Tetragonal Lu2RuFeSi2 from first principles

Lu2RuFeSi2 was derived from Ce2RuFeSi2 (P-4m2; itself made from CeFeSi by substitution) by replacing Ce by Lu.

Method
PBEsol: plane-wave DFT (VASP), gave the structure
PET-OMat-S: machine-learned potential, relaxed for itself

Computing times, on virtual CPUs of a shared server
Method | k-points | One run
PBEsol (VASP) | 9×9×6 | 96 s on 2 CPUs
TPSS (VASP) | 9×9×6 | 6 min on 1 CPU
PET-OMat-S | n/a | under 1 s on 1 CPU
One run is the wall time to compute the 6-atom cell from scratch, at fixed geometry with those k-points, plus any analysis of its bands, orbitals and charges, which differs between methods.

The density of states is a broadened average over interpolated bands, and can be 20% or more from the value at the Fermi level itself. The properties listed below are for a state with no moment on Fe.

Structure
The crystal is tetragonal (P-4m2). Its primitive cell in POSCAR format:
Lu2RuFeSi2
1.0
0 -4.047 0
4.047 0 0
0 0 6.2629
Si Fe Ru Lu
2 1 1 2
Direct
0.5 0 0.8041
0 0.5 0.1959
0 0 0
0.5 0.5 0
0.5 0 0.3179
0 0.5 0.6821

Stability
At 0 K, PET-OMat-S finds no imaginary vibration in a supercell of 48 atoms.

Properties
Property | Method and value
Formation energy (eV/atom) | PBEsol gives −0.772, PET-OMat-S gives −0.706
Volume per atom (Å³) | PBEsol gives 17.10, PET-OMat-S gives 17.71
Bulk modulus (GPa) | PET-OMat-S gives 104
Density of states at E_F (states/eV per atom) | PBEsol gives 0.73

It has no band gap in PBEsol.